Relaxed structures: WMo2CrN4

In WMo2CrN4, one Cr atom in 4 was replaced by Mn or In. All runs used one cell of 32 atoms, in which the atoms and the lattice relaxed.

Mn substituting for Cr in WMo2CrN4 (P-3m1), 1 in 4, relaxed in LDA (VASP) (doubtful):
{"group": "P-3m1", "cell": {"a": 5.597, "c": 10.946}, "sites": [["Cr", "3e", 0, 0.5, 0], ["Mn", "1a", 0, 0, 0], ["Mo", "2c", 0, 0, 0.238], ["Mo", "6i", 0.0008, 0.5004, 0.2386], ["N", "2d", "1/3", "2/3", 0.634], ["N", "2d", "1/3", "2/3", 0.8859], ["N", "6i", 0.1666, 0.3332, 0.3655], ["N", "6i", 0.167, 0.3339, 0.1137], ["W", "1b", 0, 0, 0.5], ["W", "3f", 0, 0.5, 0.5]]}

In substituting for Cr in WMo2CrN4 (P-3m1), 1 in 4, relaxed in LDA (VASP):
{"group": "P-3m1", "cell": {"a": 5.638, "c": 11.119}, "sites": [["Cr", "3e", 0, 0.5, 0], ["In", "1a", 0, 0, 0], ["Mo", "2c", 0, 0, 0.2464], ["Mo", "6i", 0.0012, 0.5006, 0.2435], ["N", "2d", "1/3", "2/3", 0.633], ["N", "2d", "1/3", "2/3", 0.8875], ["N", "6i", 0.167, 0.334, 0.3693], ["N", "6i", 0.1735, 0.347, 0.126], ["W", "1b", 0, 0, 0.5], ["W", "3f", 0, 0.5, 0.5]]}
